Computed properties of Sn3CSi12 (P3m1)

Sn3CSi12 was derived from GeSi3 (P3m1; itself made from Si by substitution) by replacing Ge by Sn, then replacing 25% of the Sn by C in an ordered pattern.

The geometry is from PBEsol (GPAW, 550 eV cutoff) under symmetry constraints. Values from the machine-learned potential MACE-MPA-0 follow a separate relaxation.

Computing times, on virtual CPUs of a shared server
Method | k-points | One run
PBEsol (GPAW) | 5×5×5 | 2.9 min on 6 CPUs
MACE-MPA-0 | n/a | under 1 s on 1 CPU
One run is the wall time to compute the 16-atom cell from scratch, at fixed geometry with those k-points, plus any analysis of its bands, orbitals and charges, which differs between methods.

The density of states is a broadened average over interpolated bands, and can be 20% or more from the value at the Fermi level itself. The formation energy's elemental references include diamond-cubic C.

The crystal is trigonal (P3m1). Its primitive cell in POSCAR format:
Sn3CSi12
1.0
0 0 -6.3366
3.8798 -6.72 0
-7.7596 0 0
Si C Sn
12 1 3
Direct
0.9399 0.8442 0.6883
0.9399 0.8442 0.1558
0.9392 0.3333 0.6667
0.9399 0.3117 0.1558
0.5648 0.8654 0.7309
0.5648 0.8654 0.1346
0.5755 0.3333 0.6667
0.5648 0.2691 0.1346
0.1288 0 0
0.0316 0.9949 0.4975
0.0316 0.5025 0.0051
0.0316 0.5025 0.4975
0.4418 0 0
0.4353 0.9897 0.4948
0.4353 0.5052 0.0103
0.4353 0.5052 0.4948

Method | Formation energy (eV/atom) | Volume per atom (Å³) | Bulk modulus (GPa) | Density of states within 0.4 eV of E_F (states/eV per atom)
PBEsol | 0.185 | 20.65 | n/a | 0.16
MACE-MPA-0 | 0.165 | 21.29 | 68 | n/a

It has no band gap in PBEsol, and the states at the Fermi level are mainly Si p and Sn p.

At 0 K, MACE-MPA-0 finds no imaginary vibration in a supercell of 32 atoms. In PBEsol it is unstable against its elements.